Trigonal Pb6Se5Te from first principles

Pb6Se5Te was built from Cd6Se5Te (P3m1; itself made from CdSe by substitution) by replacing Cd by Pb.

Structure relaxed by PBE in our DFT code. Also run on that structure: the hybrid HSE06 (VASP). Relaxed separately: the machine-learned potential SevenNet-0 and r2SCAN (our DFT code).

Computing times, on virtual CPUs of a shared Intel Xeon (Granite Rapids) server
Method | k-points | One run
PBE (our DFT code) | 6×6×1 | 1.8 min on 1 CPU
r2SCAN (our DFT code) | 6×6×1 | 81 s on 1 CPU
HSE06 (VASP) | 3×3×1 | not given
SevenNet-0 | n/a | under 1 s on 1 CPU
One run is the wall time to compute the 12-atom cell from scratch, at fixed geometry with those k-points, plus any analysis of its bands, orbitals and charges, which differs between methods.

The cell's proportions changed by 39% as it relaxed. The relaxed crystal lies within 0.1 Å of the higher symmetry P-6m2. In a test of crystals so near a higher symmetry, about one in twenty had stopped over 1 meV per atom short of its minimum. The HSE06 k-mesh misses a band edge, which was reached by a step of 0.63 eV along the PBE bands. Spin-orbit coupling is left out of the properties listed below, though the crystal holds Pb and Te.

Property | PBE | HSE06 | SevenNet-0 | r2SCAN
Band gap (eV) | 0.91 | 1.42 | n/a | 1.16
Formation energy (eV/atom) | −0.467 | n/a | −0.480 | −0.535
Volume per atom (Å³) | 37.91 | n/a | 38.59 | 37.15
Bulk modulus (GPa) | n/a | n/a | 27 | n/a
Harmonic-mean electron mass (m_e) | 0.230 | n/a | n/a | 0.248
Harmonic-mean hole mass (m_e) | 0.34 | n/a | n/a | 0.32
Highest TO phonon at Γ (cm⁻¹) | 142 | n/a | 131 | 149

In PBE the gap is direct; the valence edge is mainly Te p and Pb s; the conduction edge is mainly Pb p.

The polar vibrations of monochalcogenides of Ge, Sn or Pb are sensitive to the pseudopotential, the basis and, with a narrow gap or none, the k-mesh. Under one functional, two programs can differ on them by tens of cm⁻¹, and even on whether the cell is stable, so a difference between methods needn't come from the functional. At 0 K, PBE finds almost no stiffness against one strain.

The crystal is trigonal (P3m1). Its primitive cell in fractional coordinates:
a, b, c = 5.304, 5.304, 18.67 Å; α, β, γ = 90°, 90°, 120°
Se 0.6667 0.3333 0.1438
Se 0 0 0.6486
Se 0.6667 0.3333 0.4812
Se 0 0 0.9765
Se 0.6667 0.3333 0.8125
Pb 0 0 0.1395
Pb 0.6667 0.3333 0.313
Pb 0 0 0.4858
Pb 0.6667 0.3333 0.6472
Pb 0 0 0.8127
Pb 0.6667 0.3333 0.9785
Te 0 0 0.3125